Relaxed structures: NiYb

Films of NiYb with (010) faces were cut to different thicknesses. Each has the bulk's composition, and bare surfaces. The in-plane lattice was held at the bulk's, and all atoms relaxed.

NiYb (Pnma), relaxed in PBEsol (our DFT code):
{"group": "Pnma", "cell": {"a": 7.226, "b": 3.888, "c": 5.403}, "sites": [["Ni", "4c", 0.0312, 0.25, 0.6121], ["Yb", "4c", 0.1783, 0.25, 0.12]]}

NiYb (Pnma), relaxed in r2SCAN (VASP):
{"group": "Pnma", "cell": {"a": 7.408, "b": 4.001, "c": 5.293}, "sites": [["Ni", "4c", 0.0258, 0.25, 0.5914], ["Yb", "4c", 0.1796, 0.25, 0.1109]]}

The (010) surface of NiYb (Pnma), 5.8 Å film, relaxed in PBEsol (our DFT code):
12
Lattice="5.4036 0 0 0 7.2246 0 0 0 16.8894" pbc="T T F"
Yb 0.641 1.308 6.462
Yb 2.061 4.92 6.462
Ni 3.312 0.233 6.683
Ni 4.794 3.846 6.683
Yb 3.36 2.312 8.445
Ni 0.744 3.343 8.445
Yb 4.745 5.925 8.445
Ni 1.958 6.956 8.445
Ni 3.312 0.233 10.207
Ni 4.794 3.846 10.207
Yb 0.641 1.308 10.427
Yb 2.061 4.92 10.427

The (010) surface of NiYb (Pnma), 5.8 Å film, relaxed in r2SCAN (VASP):
12
Lattice="5.2928 0 0 0 7.4091 0 0 0 16.8894" pbc="T T F"
Yb 0.63 1.375 6.408
Yb 2.016 5.08 6.408
Ni 3.18 0.208 6.66
Ni 4.759 3.912 6.66
Yb 3.287 2.351 8.445
Ni 0.698 3.443 8.445
Yb 4.652 6.056 8.445
Ni 1.949 7.148 8.445
Ni 3.18 0.208 10.23
Ni 4.759 3.912 10.23
Yb 0.63 1.375 10.481
Yb 2.016 5.08 10.481

The (010) surface of NiYb (Pnma), 7.8 Å film, relaxed in PBEsol (our DFT code):
16
Lattice="5.4036 0 0 0 7.2246 0 0 0 18.8341" pbc="T T F"
Yb 0.652 1.328 6.473
Yb 2.05 4.94 6.473
Ni 3.347 0.264 6.668
Ni 4.759 3.876 6.668
Yb 3.36 2.33 8.462
Ni 0.671 3.371 8.454
Yb 4.746 5.943 8.462
Ni 2.031 6.983 8.454
Ni 3.373 0.242 10.38
Yb 0.658 1.282 10.372
Ni 4.733 3.854 10.38
Yb 2.044 4.894 10.372
Ni 0.645 3.349 12.166
Ni 2.057 6.961 12.166
Yb 3.353 2.284 12.361
Yb 4.752 5.897 12.361

The (010) surface of NiYb (Pnma), 7.8 Å film, relaxed in r2SCAN (VASP):
16
Lattice="5.2928 0 0 0 7.4091 0 0 0 18.8341" pbc="T T F"
Yb 0.621 1.397 6.395
Yb 2.026 5.102 6.395
Ni 3.211 0.248 6.592
Ni 4.728 3.953 6.592
Yb 3.259 2.383 8.424
Ni 0.561 3.491 8.442
Yb 4.68 6.087 8.424
Ni 2.085 7.196 8.442
Ni 3.207 0.213 10.392
Yb 0.612 1.322 10.41
Ni 4.732 3.918 10.392
Yb 2.034 5.026 10.41
Ni 0.564 3.456 12.242
Ni 2.082 7.161 12.242
Yb 3.267 2.308 12.439
Yb 4.672 6.012 12.439

The (010) surface of NiYb (Pnma), 9.7 Å film, relaxed in PBEsol (our DFT code):
20
Lattice="5.4036 0 0 0 7.2246 0 0 0 20.7787" pbc="T T F"
Yb 0.65 1.319 6.457
Yb 2.052 4.931 6.457
Ni 3.346 0.253 6.677
Ni 4.759 3.865 6.677
Ni 0.684 3.355 8.442
Ni 2.018 6.967 8.442
Yb 3.36 2.318 8.465
Yb 4.746 5.93 8.465
Ni 3.267 0.202 10.389
Yb 0.648 1.271 10.389
Ni 4.838 3.814 10.389
Yb 2.054 4.883 10.389
Yb 3.36 2.318 12.314
Ni 0.684 3.355 12.337
Yb 4.746 5.93 12.314
Ni 2.018 6.967 12.337
Ni 3.346 0.253 14.101
Ni 4.759 3.865 14.101
Yb 0.65 1.319 14.321
Yb 2.052 4.931 14.321

The (010) surface of NiYb (Pnma), 9.7 Å film, relaxed in r2SCAN (VASP):
20
Lattice="5.2928 0 0 0 7.4091 0 0 0 20.7787" pbc="T T F"
Yb 0.635 1.394 6.335
Yb 2.011 5.098 6.335
Ni 3.228 0.23 6.583
Ni 4.711 3.935 6.583
Yb 3.26 2.364 8.39
Ni 0.59 3.469 8.398
Yb 4.679 6.068 8.39
Ni 2.056 7.174 8.398
Ni 3.062 0.152 10.389
Yb 0.582 1.303 10.389
Ni 4.878 3.857 10.389
Yb 2.065 5.008 10.389
Yb 3.26 2.364 12.389
Ni 0.59 3.469 12.381
Yb 4.679 6.068 12.389
Ni 2.056 7.174 12.381
Ni 3.228 0.23 14.196
Ni 4.711 3.935 14.196
Yb 0.635 1.394 14.443
Yb 2.011 5.098 14.443

The (010) surface of NiYb (Pnma), 11.7 Å film, relaxed in PBEsol (our DFT code):
24
Lattice="5.4036 0 0 0 7.2246 0 0 0 22.7234" pbc="T T F"
Yb 0.647 1.326 6.463
Yb 2.055 4.938 6.463
Ni 3.338 0.258 6.673
Ni 4.768 3.87 6.673
Yb 3.358 2.326 8.46
Ni 0.682 3.366 8.45
Yb 4.748 5.938 8.46
Ni 2.02 6.978 8.45
Ni 3.291 0.22 10.376
Yb 0.65 1.285 10.392
Ni 4.815 3.832 10.376
Yb 2.052 4.897 10.392
Yb 3.352 2.328 12.331
Ni 0.589 3.392 12.347
Yb 4.754 5.94 12.331
Ni 2.113 7.004 12.347
Ni 3.384 0.246 14.273
Yb 0.656 1.287 14.264
Ni 4.722 3.858 14.273
Yb 2.046 4.899 14.264
Ni 0.636 3.354 16.051
Ni 2.066 6.966 16.051
Yb 3.348 2.287 16.26
Yb 4.757 5.899 16.26

The (010) surface of NiYb (Pnma), 11.7 Å film, relaxed in r2SCAN (VASP):
24
Lattice="5.2928 0 0 0 7.4091 0 0 0 22.7234" pbc="T T F"
Yb 0.625 1.413 6.325
Yb 2.021 5.117 6.325
Ni 3.201 0.263 6.556
Ni 4.739 3.968 6.556
Yb 3.262 2.391 8.361
Ni 0.583 3.493 8.393
Yb 4.677 6.096 8.361
Ni 2.063 7.198 8.393
Ni 3.121 0.196 10.358
Yb 0.595 1.332 10.356
Ni 4.818 3.901 10.358
Yb 2.051 5.037 10.356
Yb 3.241 2.372 12.367
Ni 0.475 3.508 12.365
Yb 4.698 6.077 12.367
Ni 2.172 7.213 12.365
Ni 3.229 0.211 14.331
Ni 4.71 3.916 14.331
Yb 0.616 1.313 14.363
Yb 2.031 5.018 14.363
Ni 0.554 3.441 16.167
Ni 2.092 7.146 16.167
Yb 3.271 2.292 16.399
Yb 4.668 5.996 16.399
